Relaxed structures: Nb3Rh

One point defect at a time was put into Nb3Rh: Nb vacancy (next to 8 Nb); Nb-on-Rh antisite. The perfect cell has 32 atoms. Its lattice was held, and the atoms relaxed.

Nb3Rh (P4/mmm), relaxed in r2SCAN:
{"group": "P4/mmm", "cell": {"a": 4.533, "c": 3.271}, "sites": [["Nb", "1a", 0, 0, 0], ["Nb", "2e", 0, 0.5, 0.5], ["Rh", "1c", 0.5, 0.5, 0]]}

Nb3Rh (P4/mmm), relaxed in PBEsol:
{"group": "P4/mmm", "cell": {"a": 4.499, "c": 3.245}, "sites": [["Nb", "1a", 0, 0, 0], ["Nb", "2e", 0, 0.5, 0.5], ["Rh", "1c", 0.5, 0.5, 0]]}

A neutral Nb vacancy (next to 8 Nb) in Nb3Rh (P4/mmm), 32-atom cell, relaxed in r2SCAN:
{"group": "I4/mmm", "cell": {"a": 9.066, "c": 13.084}, "sites": [["Nb", "2b", 0, 0, 0.5], ["Nb", "4c", 0, 0.5, 0], ["Nb", "4d", 0, 0.5, 0.25], ["Nb", "4e", 0, 0, 0.2514], ["Nb", "16n", 0, 0.2442, 0.1209], ["Nb", "16n", 0, 0.2523, 0.3732], ["Rh", "8f", 0.25, 0.25, 0.25], ["Rh", "8h", 0.2475, 0.2475, 0]]}

A neutral Nb vacancy (next to 8 Nb) in Nb3Rh (P4/mmm), 32-atom cell, relaxed in PBEsol:
{"group": "I4/mmm", "cell": {"a": 8.997, "c": 12.981}, "sites": [["Nb", "2b", 0, 0, 0.5], ["Nb", "4c", 0, 0.5, 0], ["Nb", "4d", 0, 0.5, 0.25], ["Nb", "4e", 0, 0, 0.2509], ["Nb", "16n", 0, 0.2441, 0.1206], ["Nb", "16n", 0, 0.2522, 0.373], ["Rh", "8f", 0.25, 0.25, 0.25], ["Rh", "8h", 0.2497, 0.2497, 0]]}

A neutral Nb-on-Rh antisite in Nb3Rh (P4/mmm), 32-atom cell, relaxed in r2SCAN:
{"group": "I4/mmm", "cell": {"a": 9.066, "c": 13.084}, "sites": [["Nb", "2b", 0, 0, 0.5], ["Nb", "8f", 0.25, 0.25, 0.25], ["Nb", "8h", 0.2478, 0.2478, 0], ["Nb", "16n", 0, 0.2485, 0.1254], ["Nb", "16n", 0, 0.2523, 0.375], ["Rh", "2a", 0, 0, 0], ["Rh", "4c", 0, 0.5, 0], ["Rh", "4d", 0, 0.5, 0.25], ["Rh", "4e", 0, 0, 0.2522]]}

A neutral Nb-on-Rh antisite in Nb3Rh (P4/mmm), 32-atom cell, relaxed in PBEsol:
{"group": "I4/mmm", "cell": {"a": 8.997, "c": 12.981}, "sites": [["Nb", "2b", 0, 0, 0.5], ["Nb", "8f", 0.25, 0.25, 0.25], ["Nb", "8h", 0.2477, 0.2477, 0], ["Nb", "16n", 0, 0.2485, 0.1255], ["Nb", "16n", 0, 0.2521, 0.3751], ["Rh", "2a", 0, 0, 0], ["Rh", "4c", 0, 0.5, 0], ["Rh", "4d", 0, 0.5, 0.25], ["Rh", "4e", 0, 0, 0.2523]]}
